Crystal record: PtCuGa (P63/mmc)

This crystal was derived from PtNiGa (P63/mmc) by replacing Ni by Cu.

How was it computed?
Structure relaxed by r2SCAN in our DFT code. Relaxed separately: PBEsol (our DFT code) and the machine-learned potential MACE-MPA-0.

Computing times, on virtual CPUs of a shared Intel Xeon server
Method | k-points | One run
r2SCAN (our DFT code) | 10×10×6 | 49 s on 1 CPU
r2SCAN (GPAW) | 10×10×6 | not given
PBEsol (our DFT code) | 10×10×6 | 42 s on 1 CPU
r2SCAN (our DFT code, second run) | 10×10×6 | 23 s on 1 CPU
TASK (VASP) | 10×10×6 | not given
HSE06 (our DFT code) | 8×8×5 | 51 s on 4 CPUs
MACE-MPA-0 | n/a | under 1 s on 1 CPU
One run is the wall time to compute the 6-atom cell from scratch, at fixed geometry with those k-points, plus any analysis of its bands, orbitals and charges, which differs between methods.

A machine-learned potential finds that this structure, once disturbed, distorts and gains at least 36 meV per atom. The density of states is a broadened average over interpolated bands, and can be 20% or more from the value at the Fermi level itself.

Where are the atoms?
The crystal is hexagonal (P63/mmc). Its primitive cell in extended XYZ format, in Å:
6
Lattice="4.1664 0 0 -2.0832 3.6082 0 0 0 5.4433" pbc="T T T"
Cu 0 2.405 1.361
Cu 2.083 1.203 4.082
Ga 0 2.405 4.082
Ga 2.083 1.203 1.361
Pt 0 0 0
Pt 0 0 2.722

What does the calculation predict?
Property | Method and value
Formation energy (eV/atom) | r2SCAN gives −0.381, PBEsol gives −0.381, MACE-MPA-0 gives −0.375
Volume per atom (Å³) | r2SCAN gives 13.64, PBEsol gives 13.49, MACE-MPA-0 gives 14.02
Bulk modulus (GPa) | PBEsol gives 192, MACE-MPA-0 gives 170
Density of states at E_F (states/eV per atom) | r2SCAN gives 0.28, PBEsol gives 0.29
Highest phonon at Γ (cm⁻¹) | PBEsol gives 245, MACE-MPA-0 gives 240

It has no band gap in r2SCAN. It has none in HSE06 either.

What is known of its stability?
At 0 K, PBEsol finds no imaginary vibration at the zone centre, though MACE-MPA-0 finds it unstable, with imaginary vibration in a supercell of 48 atoms (down to 30i cm⁻¹).